Relaxed structures: MoRe6Co

In MoRe6Co, every Re atom was replaced by Cr, Mn, Fe or W. Each began in the structure of MoRe6Co, and the atoms and the lattice relaxed within its symmetry.

MoCr6Co (P-6m2), held on the lattice of MoRe6Co, relaxed in PBEsol (VASP) (doubtful):
{"group": "P-6m2", "cell": {"a": 5.448, "c": 4.401}, "sites": [["Co", "1a", 0, 0, 0], ["Cr", "3j", 0.0488, 0.5244, 0], ["Cr", "3k", 0.1604, 0.3209, 0.5], ["Mo", "1f", "2/3", "1/3", 0.5]]}
